Relaxed structures: NbVC2

In NbVC2, every V atom was replaced by Hf or Ta. Each began in the structure of NbVC2, and the atoms and the lattice relaxed within its symmetry.

NbTaC2 (R-3m), held on the lattice of NbVC2, relaxed in PBE (GPAW):
{"group": "R-3m", "cell": {"a": 3.074, "c": 14.898}, "sites": [["C", "6c", 0, 0, 0.2505], ["Nb", "3b", 0, 0, 0.5], ["Ta", "3a", 0, 0, 0]]}
